Monoclinic Sc4BBr3Cl2 from first principles

The starting structure is a calculated one from the Open Quantum Materials Database.

Structure relaxed by r2SCAN in our DFT code. Also run on that structure: the hybrid HSE06 (our DFT code). Relaxed separately: PBEsol (our DFT code) and the machine-learned potential MACE-MPA-0.

Computing times, on virtual CPUs of a shared AMD EPYC server
Method | k-points | One run
r2SCAN (our DFT code) | 8×4×8 | 95 s on 1 CPU
r2SCAN (VASP) | 8×4×8 | not given
PBEsol (our DFT code) | 8×4×8 | 57 s on 1 CPU
TM (VASP) | 8×4×8 | not given
r2SCAN+SOC (our DFT code) | 8×4×8 | 2 min on 2 CPUs
HSE06 (our DFT code) | 8×4×8 | 66 s on 8 CPUs
MACE-MPA-0 | n/a | under 1 s on 1 CPU
One run is the wall time to compute the 10-atom cell from scratch, at fixed geometry with those k-points, plus any analysis of its bands, orbitals and charges, which differs between methods.

The formation energy's elemental references include the Br2 molecule. HSE06 tends to make a metal's bands too wide and its moments too large, so a GGA is often nearer to measurement. The density of states is a broadened average over interpolated bands, and can be 20% or more from the value at the Fermi level itself.

data_Sc4BBr3Cl2
_symmetry_space_group_name_H-M 'C2/m'
_symmetry_Int_Tables_number 12
_cell_length_a 16.742
_cell_length_b 3.648
_cell_length_c 7.613
_cell_angle_alpha 90
_cell_angle_beta 102.37
_cell_angle_gamma 90
loop_
_atom_site_label
_atom_site_fract_x
_atom_site_fract_y
_atom_site_fract_z
B1 0 0 0
Cl1 0.6599 0 0.3166
Sc1 0.1399 0 0.074
Sc2 0.5006 0 0.2044
Br1 0 0 0.5
Br2 0.328 0 0.172

At 0 K, PBEsol finds no imaginary vibration at the zone centre.

Property | r2SCAN | HSE06 | PBEsol | MACE-MPA-0
Formation energy (eV/atom) | −1.767 | n/a | −1.610 | −1.580
Volume per atom (Å³) | 22.71 | n/a | 21.76 | 23.02
Bulk modulus (GPa) | n/a | n/a | 34 | 28
Density of states at E_F (states/eV per atom) | 0.42 | 0.31 | 0.44 | n/a
Shear modulus (GPa) | n/a | n/a | 25 | 20
Debye temperature from elasticity (K) | n/a | n/a | 299 | 275
Highest phonon at Γ (cm⁻¹) | n/a | n/a | 555 | 514

It has no band gap in r2SCAN, and the states at the Fermi level are mainly Sc d. It has none in HSE06 either.